Relaxed structures: Fe3As

The crystal structure of Fe3As was changed from Pm-3m to P63/mmc or Pm-3n. The composition was held, and the atoms and the lattice relaxed within each structure's symmetry.

Fe3As (Pm-3m), spin-polarized, relaxed in SOGGA (VASP):
{"group": "Pm-3m", "cell": {"a": 3.578}, "sites": [["As", "1a", 0, 0, 0], ["Fe", "3c", 0, 0.5, 0.5]]}

Fe3As (Pm-3m), spin-polarized, relaxed in optB88-vdW (VASP):
{"group": "Pm-3m", "cell": {"a": 3.686}, "sites": [["As", "1a", 0, 0, 0], ["Fe", "3c", 0, 0.5, 0.5]]}

Fe3As (Pm-3m), spin-polarized, relaxed in revTPSS (VASP):
{"group": "Pm-3m", "cell": {"a": 3.649}, "sites": [["As", "1a", 0, 0, 0], ["Fe", "3c", 0, 0.5, 0.5]]}

Fe3As (Pm-3m), spin-polarized, relaxed in HSE06 (our DFT code):
{"group": "Pm-3m", "cell": {"a": 3.74}, "sites": [["As", "1a", 0, 0, 0], ["Fe", "3c", 0, 0.5, 0.5]]}

Fe3As (P63/mmc), spin-polarized, relaxed in HSE06 (our DFT code):
{"group": "P6_3/mmc", "cell": {"a": 5.297, "c": 4.312}, "sites": [["As", "2d", "1/3", "2/3", 0.75], ["Fe", "6h", 0.1582, 0.3164, 0.25]]}

Fe3As (Pm-3n), spin-polarized, relaxed in SOGGA (VASP):
{"group": "Pm-3n", "cell": {"a": 4.519}, "sites": [["As", "2a", 0, 0, 0], ["Fe", "6c", 0, 0.5, 0.25]]}

Fe3As (Pm-3n), spin-polarized, relaxed in optB88-vdW (VASP):
{"group": "Pm-3n", "cell": {"a": 4.611}, "sites": [["As", "2a", 0, 0, 0], ["Fe", "6c", 0, 0.5, 0.25]]}

Fe3As (Pm-3n), spin-polarized, relaxed in revTPSS (VASP):
{"group": "Pm-3n", "cell": {"a": 4.56}, "sites": [["As", "2a", 0, 0, 0], ["Fe", "6c", 0, 0.5, 0.25]]}

Fe3As (Pm-3n), spin-polarized, relaxed in HSE06 (our DFT code):
{"group": "Pm-3n", "cell": {"a": 4.718}, "sites": [["As", "2a", 0, 0, 0], ["Fe", "6c", 0, 0.5, 0.25]]}
